Relaxed structures: Ag9Cu

In Ag9Cu, every Cu atom was replaced by Li, Zn, Pd or Au. Each began in the structure of Ag9Cu, and the atoms and the lattice relaxed within its symmetry.

Ag9Li (P4/m), relaxed in PBEsol (VASP):
{"group": "P4/m", "cell": {"a": 6.37, "c": 4.036}, "sites": [["Ag", "1d", 0.5, 0.5, 0.5], ["Ag", "4j", 0.1986, 0.397, 0], ["Ag", "4k", 0.0983, 0.7021, 0.5], ["Li", "1a", 0, 0, 0]]}

Ag9Zn (P4/m), relaxed in PBEsol (VASP) (doubtful: the k-mesh, or the interpolation on it, may be too coarse):
{"group": "P4/m", "cell": {"a": 6.334, "c": 4.081}, "sites": [["Ag", "1d", 0.5, 0.5, 0.5], ["Ag", "4j", 0.1989, 0.3937, 0], ["Ag", "4k", 0.0979, 0.7023, 0.5], ["Zn", "1a", 0, 0, 0]]}

Ag9Pd (P4/m), relaxed in PBEsol (VASP) (doubtful: the k-mesh, or the interpolation on it, may be too coarse):
{"group": "P4/m", "cell": {"a": 6.361, "c": 4.042}, "sites": [["Ag", "1d", 0.5, 0.5, 0.5], ["Ag", "4j", 0.1991, 0.3976, 0], ["Ag", "4k", 0.0988, 0.7026, 0.5], ["Pd", "1a", 0, 0, 0]]}

Ag9Au (P4/m), relaxed in PBEsol (VASP):
{"group": "P4/m", "cell": {"a": 6.43, "c": 4.024}, "sites": [["Ag", "1d", 0.5, 0.5, 0.5], ["Ag", "4j", 0.2003, 0.3998, 0], ["Ag", "4k", 0.1002, 0.6995, 0.5], ["Au", "1a", 0, 0, 0]]}

Ag9Li (P4/m), held on the lattice of Ag9Cu, relaxed in r2SCAN (VASP):
{"group": "P4/m", "cell": {"a": 6.438, "c": 4.042}, "sites": [["Ag", "1d", 0.5, 0.5, 0.5], ["Ag", "4j", 0.1983, 0.3969, 0], ["Ag", "4k", 0.098, 0.7034, 0.5], ["Li", "1a", 0, 0, 0]]}

Ag9Li (P4/m), held on the lattice of Ag9Cu, relaxed in PBEsol (VASP):
{"group": "P4/m", "cell": {"a": 6.364, "c": 3.984}, "sites": [["Ag", "1d", 0.5, 0.5, 0.5], ["Ag", "4j", 0.1986, 0.397, 0], ["Ag", "4k", 0.098, 0.7028, 0.5], ["Li", "1a", 0, 0, 0]]}
